Relaxed structures: Hf4NiSi

In Hf4NiSi, one Ni atom in 4 was replaced by Al or Cu. All runs used one cell of 24 atoms, in which the atoms and the lattice relaxed.

Hf4NiSi (P4/mcc), relaxed in PBEsol (our DFT code):
{"group": "P4/mcc", "cell": {"a": 6.445, "c": 5.147}, "sites": [["Hf", "8m", 0.1549, 0.3354, 0], ["Ni", "2a", 0, 0, 0.25], ["Si", "2c", 0.5, 0.5, 0.25]]}

Hf4NiSi (P4/mcc), relaxed in SG4 (VASP):
{"group": "P4/mcc", "cell": {"a": 6.448, "c": 5.154}, "sites": [["Hf", "8m", 0.1551, 0.3353, 0], ["Ni", "2a", 0, 0, 0.25], ["Si", "2c", 0.5, 0.5, 0.25]]}

Al substituting for Ni in Hf4NiSi (P4/mcc), 1 in 4, relaxed in r2SCAN (our DFT code):
{"group": "I422", "cell": {"a": 9.237, "c": 10.406}, "sites": [["Al", "2b", 0, 0, 0.5], ["Hf", "16k", 0.0901, 0.246, 0.1254], ["Hf", "16k", 0.0935, 0.2501, 0.6253], ["Ni", "2a", 0, 0, 0], ["Ni", "4e", 0, 0, 0.2431], ["Si", "4c", 0, 0.5, 0], ["Si", "4d", 0, 0.5, 0.25]]}

Al substituting for Ni in Hf4NiSi (P4/mcc), 1 in 4, relaxed in PBEsol (our DFT code):
{"group": "I422", "cell": {"a": 9.188, "c": 10.283}, "sites": [["Al", "2b", 0, 0, 0.5], ["Hf", "16k", 0.0901, 0.2459, 0.1255], ["Hf", "16k", 0.0942, 0.2504, 0.6254], ["Ni", "2a", 0, 0, 0], ["Ni", "4e", 0, 0, 0.2432], ["Si", "4c", 0, 0.5, 0], ["Si", "4d", 0, 0.5, 0.25]]}

Al substituting for Ni in Hf4NiSi (P4/mcc), 1 in 4, relaxed in SG4 (VASP):
{"group": "I422", "cell": {"a": 9.193, "c": 10.296}, "sites": [["Al", "2b", 0, 0, 0.5], ["Hf", "16k", 0.09, 0.246, 0.1255], ["Hf", "16k", 0.0941, 0.2505, 0.6254], ["Ni", "2a", 0, 0, 0], ["Ni", "4e", 0, 0, 0.2434], ["Si", "4c", 0, 0.5, 0], ["Si", "4d", 0, 0.5, 0.25]]}

Cu substituting for Ni in Hf4NiSi (P4/mcc), 1 in 4, relaxed in r2SCAN (our DFT code):
{"group": "I422", "cell": {"a": 9.191, "c": 10.391}, "sites": [["Cu", "2b", 0, 0, 0.5], ["Hf", "16k", 0.0902, 0.2454, 0.1251], ["Hf", "16k", 0.0913, 0.2473, 0.6254], ["Ni", "2a", 0, 0, 0], ["Ni", "4e", 0, 0, 0.2492], ["Si", "4c", 0, 0.5, 0], ["Si", "4d", 0, 0.5, 0.25]]}

Cu substituting for Ni in Hf4NiSi (P4/mcc), 1 in 4, relaxed in PBEsol (our DFT code):
{"group": "I422", "cell": {"a": 9.142, "c": 10.265}, "sites": [["Cu", "2b", 0, 0, 0.5], ["Hf", "16k", 0.0905, 0.2454, 0.1251], ["Hf", "16k", 0.0918, 0.2473, 0.6253], ["Ni", "2a", 0, 0, 0], ["Ni", "4e", 0, 0, 0.2491], ["Si", "4c", 0, 0.5, 0], ["Si", "4d", 0, 0.5, 0.25]]}

Cu substituting for Ni in Hf4NiSi (P4/mcc), 1 in 4, relaxed in SG4 (VASP):
{"group": "I422", "cell": {"a": 9.146, "c": 10.282}, "sites": [["Cu", "2b", 0, 0, 0.5], ["Hf", "16k", 0.0904, 0.2455, 0.1251], ["Hf", "16k", 0.0916, 0.2474, 0.6253], ["Ni", "2a", 0, 0, 0], ["Ni", "4e", 0, 0, 0.2491], ["Si", "4c", 0, 0.5, 0], ["Si", "4d", 0, 0.5, 0.25]]}
